Relaxed structures: CaMgAu2

The outermost plane of Au on both faces of a (10-10) film of CaMgAu2 was replaced by Cu, Zn or Pd. The film has 28 atoms in its cell. They relaxed, at the in-plane lattice that an earlier step gave it.

A (10-10) film of CaMgAu2, about 9 Å thick (on the ordered crystal's own axes), relaxed in PBEsol:
28
Lattice="13.5654 0 0 0 4.6569 0 0 0 21.066" pbc="T T F"
Mg 1.45 2.328 6.578
Ca 9.189 2.328 6.634
Au 6.144 2.328 6.678
Au 12.34 2.328 6.87
Ca 4.433 0 7.736
Au 7.543 0 7.67
Au 1.176 0 7.961
Mg 11.683 0 7.971
Au 2.853 2.328 8.917
Mg 7.033 2.328 9.147
Au 10.57 2.328 9.221
Ca 13.556 2.328 9.628
Au 6.113 0 10.342
Mg 2.261 0 10.533
Ca 9.044 0 10.533
Au 11.974 0 10.724
Ca 4.531 2.328 11.438
Au 7.517 2.328 11.845
Mg 11.054 2.328 11.919
Au 1.668 2.328 12.149
Au 3.346 0 13.105
Mg 6.404 0 13.095
Ca 0.089 0 13.33
Au 10.544 0 13.396
Au 5.747 2.328 14.196
Ca 8.898 2.328 14.432
Au 11.944 2.328 14.388
Mg 3.072 2.328 14.488

A (10-10) film of CaMgAu2, about 9 Å thick (on the ordered crystal's own axes), relaxed in r2SCAN:
28
Lattice="13.5654 0 0 0 4.6569 0 0 0 21.066" pbc="T T F"
Mg 1.467 2.328 6.543
Au 6.139 2.328 6.606
Ca 9.215 2.328 6.597
Au 12.349 2.328 6.823
Au 7.579 0 7.649
Ca 4.436 0 7.677
Au 1.196 0 7.923
Mg 11.71 0 7.954
Au 2.878 2.328 8.9
Mg 6.988 2.328 9.11
Au 10.585 2.328 9.227
Ca 0.005 2.328 9.61
Au 6.1 0 10.329
Mg 2.261 0 10.533
Ca 9.044 0 10.533
Au 11.987 0 10.737
Ca 4.517 2.328 11.456
Au 7.502 2.328 11.839
Mg 11.099 2.328 11.956
Au 1.644 2.328 12.166
Au 3.326 0 13.143
Mg 6.377 0 13.112
Ca 0.085 0 13.389
Au 10.509 0 13.417
Au 5.738 2.328 14.243
Mg 3.055 2.328 14.523
Ca 8.872 2.328 14.469
Au 11.948 2.328 14.46

A (10-10) film of CaMgAu2, about 9 Å thick (on the ordered crystal's own axes), with Cu for the outermost Au, relaxed in PBEsol:
28
Lattice="13.5654 0 0 0 4.6569 0 0 0 20.9117" pbc="T T F"
Ca 9.184 2.328 6.538
Mg 1.408 2.328 6.569
Cu 6.327 2.328 6.678
Cu 12.4 2.328 7.092
Au 7.34 0 7.413
Ca 4.356 0 7.681
Au 0.864 0 7.86
Mg 11.614 0 7.962
Au 2.799 2.328 8.839
Mg 7.146 2.328 9.066
Au 10.59 2.328 9.08
Ca 13.534 2.328 9.69
Au 6.136 0 10.18
Mg 2.261 0 10.456
Ca 9.044 0 10.456
Au 11.951 0 10.732
Ca 4.553 2.328 11.221
Au 7.498 2.328 11.832
Mg 10.941 2.328 11.845
Au 1.723 2.328 12.072
Mg 6.473 0 12.95
Au 3.658 0 13.052
Ca 0.165 0 13.23
Au 10.748 0 13.498
Cu 5.687 2.328 13.819
Cu 11.76 2.328 14.234
Mg 3.113 2.328 14.343
Ca 8.903 2.328 14.374

A (10-10) film of CaMgAu2, about 9 Å thick (on the ordered crystal's own axes), with Cu for the outermost Au, relaxed in r2SCAN:
28
Lattice="13.5654 0 0 0 4.6569 0 0 0 20.9117" pbc="T T F"
Mg 1.481 2.328 6.539
Ca 9.209 2.328 6.501
Cu 6.342 2.328 6.601
Cu 12.457 2.328 7.059
Au 7.353 0 7.355
Ca 4.363 0 7.628
Au 0.79 0 7.741
Mg 11.597 0 7.944
Au 2.836 2.328 8.827
Mg 7.083 2.328 9.029
Au 10.618 2.328 9.072
Ca 13.557 2.328 9.661
Au 6.127 0 10.169
Mg 2.261 0 10.456
Ca 9.044 0 10.456
Au 11.961 0 10.742
Ca 4.531 2.328 11.251
Au 7.469 2.328 11.84
Mg 11.004 2.328 11.883
Au 1.686 2.328 12.085
Mg 6.49 0 12.967
Au 3.732 0 13.17
Ca 0.158 0 13.284
Au 10.734 0 13.557
Cu 5.63 2.328 13.852
Cu 11.745 2.328 14.311
Mg 3.041 2.328 14.373
Ca 8.878 2.328 14.411

A (10-10) film of CaMgAu2, about 9 Å thick (on the ordered crystal's own axes), with Zn for the outermost Au, relaxed in PBEsol:
28
Lattice="13.5654 0 0 0 4.6569 0 0 0 20.9117" pbc="T T F"
Zn 6.121 2.328 6.496
Mg 1.806 2.328 6.586
Ca 9.131 2.328 6.552
Zn 12.548 2.328 6.615
Au 0.368 0 7.057
Au 7.259 0 7.384
Ca 4.305 0 7.725
Mg 11.38 0 7.908
Au 2.969 2.328 9.038
Mg 6.951 2.328 9.095
Au 10.573 2.328 9.087
Ca 0.002 2.328 9.366
Au 6.055 0 10.256
Mg 2.261 0 10.456
Ca 9.044 0 10.456
Au 12.032 0 10.656
Ca 4.52 2.328 11.545
Au 7.514 2.328 11.825
Mg 11.136 2.328 11.817
Au 1.553 2.328 11.874
Mg 6.707 0 13.004
Ca 0.217 0 13.186
Au 10.828 0 13.528
Au 4.154 0 13.854
Mg 2.715 2.328 14.326
Zn 5.539 2.328 14.297
Ca 8.956 2.328 14.36
Zn 11.966 2.328 14.416

A (10-10) film of CaMgAu2, about 9 Å thick (on the ordered crystal's own axes), with Zn for the outermost Au, relaxed in r2SCAN:
28
Lattice="13.5654 0 0 0 4.6569 0 0 0 20.9117" pbc="T T F"
Zn 6.135 2.328 6.44
Mg 1.802 2.328 6.542
Ca 9.155 2.328 6.494
Zn 12.546 2.328 6.543
Au 0.34 0 6.933
Au 7.262 0 7.335
Ca 4.298 0 7.664
Mg 11.399 0 7.9
Au 2.963 2.328 9.015
Mg 6.94 2.328 9.073
Au 10.567 2.328 9.075
Ca 0.003 2.328 9.338
Au 6.031 0 10.238
Mg 2.261 0 10.456
Ca 9.044 0 10.456
Au 12.056 0 10.674
Ca 4.519 2.328 11.574
Au 7.52 2.328 11.837
Mg 11.147 2.328 11.839
Au 1.559 2.328 11.897
Mg 6.688 0 13.011
Ca 0.224 0 13.248
Au 10.825 0 13.577
Au 4.182 0 13.979
Mg 2.72 2.328 14.37
Zn 5.541 2.328 14.368
Ca 8.932 2.328 14.418
Zn 11.953 2.328 14.472

A (10-10) film of CaMgAu2, about 9 Å thick (on the ordered crystal's own axes), with Pd for the outermost Au, relaxed in PBEsol:
28
Lattice="13.5654 0 0 0 4.6569 0 0 0 20.9117" pbc="T T F"
Ca 9.199 2.328 6.541
Mg 1.357 2.328 6.563
Pd 6.293 2.328 6.652
Pd 12.362 2.328 7.001
Au 7.511 0 7.584
Ca 4.463 0 7.667
Au 0.974 0 7.926
Mg 11.648 0 7.868
Au 2.808 2.328 8.826
Mg 7.077 2.328 9.041
Au 10.589 2.328 9.154
Ca 13.53 2.328 9.617
Au 6.116 0 10.252
Mg 2.261 0 10.456
Ca 9.044 0 10.456
Au 11.971 0 10.66
Ca 4.557 2.328 11.294
Au 7.498 2.328 11.758
Mg 11.01 2.328 11.87
Au 1.714 2.328 12.085
Au 3.548 0 12.986
Mg 6.439 0 13.044
Ca 0.059 0 13.245
Au 10.576 0 13.328
Pd 5.726 2.328 13.911
Mg 3.165 2.328 14.349
Pd 11.794 2.328 14.259
Ca 8.889 2.328 14.371

A (10-10) film of CaMgAu2, about 9 Å thick (on the ordered crystal's own axes), with Pd for the outermost Au, relaxed in r2SCAN:
28
Lattice="13.5654 0 0 0 4.6569 0 0 0 20.9117" pbc="T T F"
Mg 1.376 2.328 6.521
Ca 9.226 2.328 6.519
Pd 6.287 2.328 6.58
Pd 12.364 2.328 6.948
Ca 4.46 0 7.6
Au 7.526 0 7.56
Au 1.011 0 7.883
Mg 11.685 0 7.856
Au 2.843 2.328 8.793
Mg 7.018 2.328 8.998
Au 10.621 2.328 9.163
Ca 13.557 2.328 9.59
Au 6.091 0 10.233
Mg 2.261 0 10.456
Ca 9.044 0 10.456
Au 11.996 0 10.679
Ca 4.531 2.328 11.321
Au 7.466 2.328 11.749
Mg 11.069 2.328 11.914
Au 1.678 2.328 12.119
Au 3.511 0 13.029
Mg 6.402 0 13.056
Ca 0.062 0 13.312
Au 10.561 0 13.352
Pd 5.723 2.328 13.964
Pd 11.8 2.328 14.331
Mg 3.146 2.328 14.391
Ca 8.861 2.328 14.393
